Computed properties of V4Ga3Si5 (P1)

This crystal was built from VSn2 (Fddd) by replacing Sn by Ga, then replacing 62.5% of the Ga by Si in an ordered pattern.

VASP relaxed the cell in r2SCAN, with PBE PAW potentials (Si, V_sv, Ga_d), a 500 eV cutoff, Gaussian smearing of 0.1 eV. A copy was also relaxed with PBEsol (GPAW).

Computing times, on virtual CPUs of a shared Intel Xeon server
Method | k-points | One run
r2SCAN (VASP) | 7×7×7 | not given
r2SCAN (GPAW) | 7×7×7 | 13 min on 8 CPUs
PBEsol (GPAW) | 7×7×7 | 4.2 min on 8 CPUs
mBEEF (VASP) | 7×7×7 | not given
One run is the wall time to compute the 12-atom cell from scratch, at fixed geometry with those k-points, plus any analysis of its bands, orbitals and charges, which differs between methods.

The density of states is a broadened average over interpolated bands, and can be 20% or more from the value at the Fermi level itself.

Property | Method and value
Formation energy (eV/atom) | r2SCAN gives −0.118, PBEsol gives −0.193
Volume per atom (Å³) | r2SCAN gives 15.43, PBEsol gives 15.07
Density of states within 0.4 eV of E_F (states/eV per atom) | r2SCAN gives 0.46, PBEsol gives 0.51

It has no band gap in r2SCAN, and the states at the Fermi level are mainly V d. The machine-learned potential MACE-MPA-0 has no result, as it relaxes the crystal to another structure.

Its r2SCAN energy of mixing from VGa2 and VSi2 in the Fddd structure is −30 meV/atom.

The crystal is triclinic, P1 (No. 1), with a = 5.003 Å, b = 5.043 Å, c = 8.757 Å, α = 82.5°, β = 74.7°, γ = 60.3°. Its sites are V (0.368, 0.499, 0.242), (0.362, 0.002, 0.255), (0.137, 0.499, 0.745), (0.640, 0.002, 0.733); Si (0.098, 0.828, 0.496), (0.404, 0.175, 0.495), (0.340, 0.320, 0.993), (0.647, 0.501, 0.722), (0.875, 0.001, 0.231); Ga (0.678, 0.672, 0.997), (0.109, 0.000, 0.797), (0.842, 0.501, 0.295).